AlNbP2O (Cc)

This crystal was derived from AlNbN2O (Cc; itself made from Si2N2O by substitution) by replacing N by P.

Method
The geometry is from PBEsol (VASP, 520 eV cutoff) under symmetry constraints. Single-point runs followed with the hybrid HSE06@PBE (GPAW).

Computing times, on virtual CPUs of a shared server
Method | k-points | One run
PBEsol (VASP) | 5×5×5 | not given
HSE06@PBE (GPAW) | 3×3×3 | 2.5 min on 4 CPUs
One run is the wall time to compute the 10-atom cell from scratch, at fixed geometry with those k-points, plus any analysis of its bands, orbitals and charges, which differs between methods.

An atom moved by 1.1 Å as the cell relaxed, so its bonds may not be those that it was built with. The cell's proportions changed by 34% as it relaxed. The HSE06@PBE k-mesh misses a band edge, which was reached by a step of 0.11 eV along the PBEsol bands. The formation energy's elemental references include orthorhombic P.

Structure
The crystal is monoclinic (Cc). Its primitive cell in extended XYZ format, in Å:
10
Lattice="5.7422 -3.6098 0.2978 5.7422 3.6098 0.2978 0.3278 0 4.9055" pbc="T T T"
P 2.21 1.178 3.271
P 3.877 2.316 1.428
P 2.047 -1.178 0.818
P 4.041 -2.316 3.881
O 5.802 -1.892 1.229
O 5.966 1.892 3.682
Al 7.488 -2.417 1.139
Al 7.652 2.417 3.592
Nb 4.245 2.494 3.9
Nb 4.081 -2.494 1.447

Nb has 1 O at 1.84 and 4 P at 2.42 to 2.51 Å; Al has 1 O at 1.77 and 4 P at 2.39 to 2.48 Å.

Properties
Method | Band gap (eV) | Formation energy (eV/atom) | Volume per atom (Å³)
PBEsol | 0.22 | −0.876 | 20.27
HSE06@PBE | 0.51 | n/a | n/a

The machine-learned potential SevenNet-l3i5 has no result, as it relaxes the crystal to another structure.